Trigonal Ta3MoO6 from first principles

This crystal was built from Nb3MoO6 (R3; itself made from V3MoO6 by substitution) by replacing Nb by Ta.

Method
We optimised the atoms and lattice with plane-wave PBEsol in VASP, keeping the symmetry. For comparison we relaxed it with the machine-learned potential PET-OMat-S.

Computing times, on virtual CPUs of a shared server
Method | k-points | One run
PBEsol (VASP) | 8×8×8 | 1.7 min on 4 CPUs
r2SCAN+rVV10 (VASP) | 8×8×8 | 9.2 min on 4 CPUs
PET-OMat-S | n/a | under 1 s on 1 CPU
One run is the wall time to compute the 10-atom cell from scratch, at fixed geometry with those k-points, plus any analysis of its bands, orbitals and charges, which differs between methods.

A machine-learned potential finds that this structure, once disturbed, distorts and gains at least 8 meV per atom. The density of states is a broadened average over interpolated bands, and can be 20% or more from the value at the Fermi level itself.

Properties
Property | Method and value
Formation energy (eV/atom) | PBEsol gives −2.117
Volume per atom (Å³) | PBEsol gives 11.14, PET-OMat-S gives 11.66
Bulk modulus (GPa) | PET-OMat-S gives 221
Density of states at E_F (states/eV per atom) | PBEsol gives 0.53

It has no band gap in PBEsol, and the states at the Fermi level are mainly Ta d and Mo d.

Stability
At 0 K, PET-OMat-S finds no imaginary vibration in a supercell of 80 atoms.

Structure
The crystal is trigonal (R3). Its primitive cell in JSON:
{"lattice_angstrom": [[2.4127, 1.393, 5.5241], [-2.4127, 1.393, 5.5241], [0.0, -2.786, 5.5241]], "species": ["O", "O", "O", "O", "O", "O", "Ta", "Ta", "Ta", "Mo"], "fractional": [[0.2483, 0.9231, 0.5817], [0.5817, 0.2483, 0.9231], [0.9231, 0.5817, 0.2483], [0.4217, 0.7499, 0.0749], [0.0749, 0.4217, 0.7499], [0.7499, 0.0749, 0.4217], [0.6626, 0.6626, 0.6626], [0.837, 0.837, 0.837], [0.3368, 0.3368, 0.3368], [0.1639, 0.1639, 0.1639]]}